Relaxed structures: AgSbTe2

Films of AgSbTe2 with (11-20) faces were cut to different thicknesses. Each has the bulk's composition, and bare surfaces. The in-plane lattice was held at the bulk's, and all atoms relaxed.

The (11-20) surface of AgSbTe2 (R-3m), 4.3 Å film, relaxed in PBEsol (VASP):
8
Lattice="7.2328 0.0003 0 -2.5322 6.966 0 0 0 15.1396" pbc="T T F"
Te 1.151 1.475 6.437
Te 3.549 5.491 6.437
Sb -1.266 3.483 6.651
Ag 3.616 0 7.406
Ag 2.35 3.483 7.734
Sb 0 0 8.488
Te 4.816 2.008 8.703
Te -0.115 4.958 8.703

The (11-20) surface of AgSbTe2 (R-3m), 6.4 Å film, relaxed in PBEsol (VASP):
12
Lattice="7.2328 0.0003 0 -2.5322 6.966 0 0 0 17.2793" pbc="T T F"
Sb -1.266 3.483 6.507
Te 1.402 1.755 6.593
Te 3.298 5.211 6.593
Ag 3.616 0 6.766
Sb 0 0 8.64
Te 4.836 1.849 8.64
Ag 2.35 3.483 8.64
Te -0.136 5.118 8.64
Ag 3.616 0 10.513
Te 1.402 1.755 10.686
Te 3.298 5.211 10.686
Sb -1.266 3.483 10.772

The (11-20) surface of AgSbTe2 (R-3m), 8.6 Å film, relaxed in PBEsol (VASP):
16
Lattice="7.2328 0.0003 0 -2.5322 6.966 0 0 0 19.4189" pbc="T T F"
Te 1.282 1.683 6.482
Te 3.419 5.283 6.482
Sb -1.266 3.483 6.738
Ag 3.616 0 6.791
Sb 0 0 8.401
Ag 2.35 3.483 8.381
Te 4.704 1.77 8.656
Te -0.004 5.196 8.656
Te 1.262 1.713 10.763
Te 3.438 5.253 10.763
Ag 3.616 0 11.038
Sb -1.266 3.483 11.018
Ag 2.35 3.483 12.628
Sb 0 0 12.681
Te 4.685 1.8 12.937
Te 0.016 5.166 12.937
